Relaxed structures: AlB2

The outermost plane of Al on both faces of a (10-11) film of AlB2 was replaced by Mg, Mn or Zr. The film has 18 atoms in its cell. They relaxed, at the in-plane lattice that an earlier step gave it.

A (10-11) film of AlB2, about 12 Å thick, relaxed in PBEsol (GPAW):
18
Lattice="4.4286 0 0 -1.0169 2.8236 0 0 0 23.8342" pbc="T T F"
B 0.294 1.701 6.646
Al 2.384 0.859 6.657
B 0.239 0.086 7.2
B 2.595 2.529 8.545
Al 0.384 1.733 8.862
B 2.597 0.935 9.224
B 1.567 0.564 10.572
Al 2.765 2.591 10.88
B 0.547 1.792 11.247
B -0.481 1.422 12.587
Al 1.73 0.623 12.954
B 2.928 2.649 13.263
B 1.898 2.278 14.61
Al -0.317 1.481 14.972
B 1.901 0.684 15.289
B 0.844 0.304 16.635
B -0.227 1.513 17.188
Al 2.111 2.355 17.178

A (10-11) film of AlB2, about 12 Å thick, with Mg for the outermost Al, relaxed in PBEsol (GPAW):
18
Lattice="4.4286 0 0 -1.0169 2.8236 0 0 0 23.5238" pbc="T T F"
Mg 2.415 0.87 6.257
B 0.247 1.684 6.49
B 0.244 0.088 7.01
B 2.598 2.531 8.424
Al 0.401 1.739 8.665
B 2.618 0.943 9.088
B 1.566 0.564 10.422
Al 2.77 2.593 10.724
B 0.552 1.794 11.095
B -0.486 1.42 12.429
Al 1.725 0.621 12.8
B 2.93 2.65 13.102
B 1.877 2.271 14.436
Al -0.334 1.475 14.859
B 1.897 0.683 15.1
B 0.84 0.302 16.514
B -0.181 1.53 17.034
Mg 2.08 2.344 17.267

A (10-11) film of AlB2, about 12 Å thick, with Mn for the outermost Al, spin-polarized, relaxed in PBEsol (GPAW):
18
Lattice="4.4286 0 0 -1.0169 2.8236 0 0 0 23.5238" pbc="T T F"
B 0.32 1.71 6.507
Mn 2.316 0.834 6.803
B 0.214 0.077 6.982
B 2.586 2.526 8.379
Al 0.371 1.729 8.714
B 2.595 0.935 9.072
B 1.555 0.56 10.417
Al 2.761 2.589 10.72
B 0.552 1.794 11.103
B -0.485 1.42 12.421
Al 1.734 0.625 12.804
B 2.94 2.654 13.106
B 1.9 2.279 14.451
Al -0.305 1.485 14.809
B 1.91 0.688 15.145
B 0.869 0.313 16.542
Mn 2.179 2.38 16.721
B -0.253 1.504 17.017

A (10-11) film of AlB2, about 12 Å thick, with Zr for the outermost Al, relaxed in PBEsol (GPAW):
18
Lattice="4.4286 0 0 -1.0169 2.8236 0 0 0 23.5238" pbc="T T F"
Zr 2.403 0.865 6.488
B 0.238 1.681 6.47
B 0.242 0.087 7.093
B 2.614 2.536 8.425
Al 0.405 1.741 8.686
B 2.587 0.932 9.068
B 1.556 0.561 10.422
Al 2.761 2.589 10.732
B 0.551 1.793 11.097
B -0.484 1.421 12.427
Al 1.734 0.624 12.792
B 2.939 2.653 13.102
B 1.908 2.282 14.455
Al -0.338 1.473 14.838
B 1.881 0.677 15.098
B 0.842 0.303 16.431
Zr 2.093 2.348 17.036
B -0.171 1.533 17.053
